Orthorhombic Pd4In from first principles

Pd4In was derived from Pt4In (Imma) by replacing Pt by Pd.

The geometry is from r2SCAN (our DFT code, 500 eV cutoff) under symmetry constraints. Values from the hybrid HSE06 (our DFT code), PBEsol (our DFT code) and the machine-learned potential PET-OMat-S follow a separate relaxation.

Computing times, on virtual CPUs of a shared AMD EPYC server
Method | k-points | One run
r2SCAN (our DFT code) | 7×7×7 | 1.9 min on 1 CPU
PBEsol (our DFT code) | 7×7×7 | 48 s on 1 CPU
r2SCAN+rVV10 (our DFT code) | 7×7×7 | 48 s on 1 CPU
TASK (VASP) | 7×7×7 | not given
HSE06 (our DFT code) | 7×7×7 | 52 s on 12 CPUs
HSE03 (our DFT code) | 7×7×7 | 48 s on 12 CPUs
PET-OMat-S | n/a | under 1 s on 1 CPU
PBEsol+DMFT (w2dynamics) | 8×8×8 | not given
One run is the wall time to compute the 10-atom cell from scratch, at fixed geometry with those k-points, plus any analysis of its bands, orbitals and charges, which differs between methods. DMFT's k-points and times are for primitive cells, which can have fewer atoms, and one run covers its bands and all the iterations of its loop.

A machine-learned potential finds that this structure, once disturbed, distorts and gains at least 68 meV per atom. HSE06 tends to make a metal's bands too wide and its moments too large, so a GGA is often nearer to measurement. The density of states is a broadened average over interpolated bands, and can be 20% or more from the value at the Fermi level itself.

Property | r2SCAN | HSE06 | PBEsol | PET-OMat-S
Formation energy (eV/atom) | −0.343 | −0.460 | −0.305 | −0.306
Volume per atom (Å³) | 15.98 | 16.01 | 15.62 | 16.45
Density of states at E_F (states/eV per atom) | 0.65 | 0.42 | 0.76 | n/a
Highest phonon at Γ (cm⁻¹) | n/a | n/a | 232 | 211

It has no band gap in r2SCAN, and the states at the Fermi level are mainly Pd d. It has none in HSE06 or HSE03 either. Dynamical mean-field theory (PBEsol+DMFT in w2dynamics; U = 5.1 eV and J = 0.7 eV on Pd d) describes the paramagnet at 600 K. Such results depend on U and J. The paramagnet is a Fermi liquid. It has a mass enhancement of 1.1 and no large unscreened d moment.

At 0 K, PBEsol finds it unstable, with imaginary vibration at the zone centre (down to 38i cm⁻¹).

data_Pd4In
_symmetry_space_group_name_H-M 'Imma'
_symmetry_Int_Tables_number 74
_cell_length_a 4.332
_cell_length_b 5.454
_cell_length_c 13.527
_cell_angle_alpha 90
_cell_angle_beta 90
_cell_angle_gamma 90
loop_
_atom_site_label
_atom_site_fract_x
_atom_site_fract_y
_atom_site_fract_z
In1 0 0.25 0.6053
Pd1 0 0 0
Pd2 0 0.25 0.3972
Pd3 0 0.0033 0.1962